Relaxed structures: Li6CaCl8

In Li6CaCl8, one Li atom in 12 was replaced by Cd or Pb. All runs used one cell of 30 atoms, in which the atoms and the lattice relaxed.

Cd substituting for Li in Li6CaCl8 (Fm-3m), 1 in 12, spin-polarized, relaxed in LDA (VASP):
{"group": "C2/m", "cell": {"a": 10.268, "b": 10.299, "c": 10.3, "beta": 90.02}, "sites": [["Ca", "4i", 0.2494, 0.5, 0.7493], ["Cd", "2b", 0, 0.5, 0], ["Cl", "4g", 0, 0.2326, 0], ["Cl", "4h", 0, 0.2476, 0.5], ["Cl", "4i", 0.0051, 0, 0.7426], ["Cl", "4i", 0.007, 0.5, 0.2718], ["Cl", "4i", 0.2313, 0, 0.994], ["Cl", "4i", 0.2474, 0, 0.5051], ["Cl", "8j", 0.25, 0.2552, 0.2483], ["Li", "2a", 0, 0, 0], ["Li", "2c", 0, 0, 0.5], ["Li", "2d", 0, 0.5, 0.5], ["Li", "4e", 0.25, 0.25, 0], ["Li", "4f", 0.25, 0.25, 0.5], ["Li", "8j", 0.0015, 0.2435, 0.7436]]}

Pb substituting for Li in Li6CaCl8 (Fm-3m), 1 in 12, spin-polarized, relaxed in LDA (VASP):
30
Lattice="-3.8431 5.142 3.7015 -3.9353 -5.1835 3.6662 7.6022 0.091 7.1946" pbc="T T T"
Cl -1.75 0.196 1.927
Cl -0.385 -2.596 3.495
Li -0.173 -0.075 3.682
Ca -3.76 4.965 3.697
Cl 1.622 -0.187 5.232
Li 2.172 2.149 5.331
Li -2.045 -2.567 5.411
Cl -2.052 -0.211 5.35
Cl -1.916 -4.914 5.526
Pb -1.955 2.608 5.502
Cl -5.71 -0.216 5.621
Li 1.719 -2.5 5.872
Ca -0.125 0.212 7.224
Cl 4.05 2.387 7.164
Cl 0.773 2.717 7.199
Cl -3.684 -2.559 7.315
Cl -0.152 -2.487 7.306
Cl 3.565 -2.017 7.364
Li -3.955 -0.007 7.383
Li 3.597 0.322 8.366
Cl -2.057 0.346 9.014
Li 1.794 -2.526 9.101
Cl 1.482 -0.095 9.316
Li 1.312 3.272 9.342
Cl 3.059 2.518 10.641
Li -0.45 -0.465 10.72
Cl 3.781 -2.565 10.771
Li 2.028 -2.479 12.372
Cl -1.771 0.221 12.52
Li 1.638 2.36 12.579
